Relaxed structures: CaCu2O3

In CaCu2O3, a fraction x of the Ca atoms was replaced by Zn. Every composition used one cell of 12 atoms with 2 of these sites, and the atoms and the lattice relaxed.

CaCu2O3 (Pmmn), relaxed in PBE (Quantum ESPRESSO):
{"group": "Pmmn", "origin": 2, "cell": {"a": 4.151, "b": 10.07, "c": 3.66}, "sites": [["Ca", "2a", 0.25, 0.25, 0.6055], ["Cu", "4e", 0.25, 0.5863, 0.8772], ["O", "2b", 0.25, 0.75, 0.6347], ["O", "4e", 0.25, 0.0858, 0.0858]]}

ZnCu2O3 (Pmmn), relaxed in PBE (Quantum ESPRESSO):
{"group": "Pmmn", "origin": 2, "cell": {"a": 3.958, "b": 9.648, "c": 3.387}, "sites": [["Cu", "4e", 0.25, 0.5862, 0.8274], ["O", "2b", 0.25, 0.75, 0.5035], ["O", "4e", 0.25, 0.091, 0.1053], ["Zn", "2a", 0.25, 0.25, 0.6765]]}
